Computed properties of TaWReS6 (Cm)

The starting structure is that of WS2 (R3m), with 1/3 of the W replaced by Ta and 1/3 of the W replaced by Re in one ordered arrangement.

Method
Our DFT code relaxed the cell in r2SCAN+D3(BJ), with our DFT code's soft PAW datasets, plane waves to 500 eV, Gaussian smearing of 0.02 eV. That geometry also served for the hybrid HSE06+D3(BJ) (our DFT code). A copy was also relaxed with rVV10 (our DFT code).

Computing times, on virtual CPUs of a shared AMD EPYC server
Method | k-points | One run
r2SCAN+D3(BJ) (our DFT code) | 8×8×8 | 1.7 min on 2 CPUs
r2SCAN+D3(BJ) (VASP) | 8×8×8 | not given
rVV10 (our DFT code) | 8×8×8 | 1.7 min on 1 CPU
r2SCAN (our DFT code) | 8×8×8 | 1.8 min on 1 CPU
HSE06+D3(BJ) (our DFT code) | 5×5×5 | 1.9 min on 2 CPUs
HSE12s+SOC (our DFT code) | 5×5×5 | 5.9 min on 8 CPUs
One run is the wall time to compute the 9-atom cell from scratch, at fixed geometry with those k-points, plus any analysis of its bands, orbitals and charges, which differs between methods. Semilocal runs correct the energies, forces and stresses of HSE06+D3(BJ) (our DFT code) and HSE12s+SOC (our DFT code) for a coarse k-mesh, and a single run's time leaves them out.

Spin-orbit coupling is left out of the properties listed below, though the crystal holds Re and W. The formation energy's elemental references include the S8 molecule. The HSE06+D3(BJ) k-mesh is coarse, which can put its gap about 0.05 eV off.

Structure
The crystal is monoclinic (Cm). Its primitive cell in extended XYZ format, in Å:
9
Lattice="0 -3.1919 0 -6.2595 1.596 -0.0485 -1.1693 1.596 -8.1946" pbc="T T T"
S -1.803 0 -1.591
S -4.986 -1.596 -2.07
S -2.226 -1.596 -4.29
S -5.348 0 -4.796
S -2.588 0 -7.107
S -5.799 1.596 -7.587
Ta -0.796 0 -5.459
W -0.391 -1.596 -2.706
Re -0.02 0 -0.034

Properties
Property | Method and value
Band gap (eV) | r2SCAN+D3(BJ) gives 0.66, HSE06+D3(BJ) gives 1.12, rVV10 gives 0.53
Formation energy (eV/atom) | r2SCAN+D3(BJ) gives −1.047, rVV10 gives −0.934
Volume per atom (Å³) | r2SCAN+D3(BJ) gives 18.17, rVV10 gives 18.77
Bulk modulus (GPa) | rVV10 gives 58

In r2SCAN+D3(BJ) the gap is indirect. VdW-DF2 in the program VASP disagrees on the volume per atom, giving 20.31 Å³.

Stability
At 0 K, rVV10 finds no imaginary vibration at the zone centre, though the machine-learned potential SevenNet-0+D3(BJ) finds it unstable, with imaginary vibration in a supercell of 72 atoms (down to 78i cm⁻¹).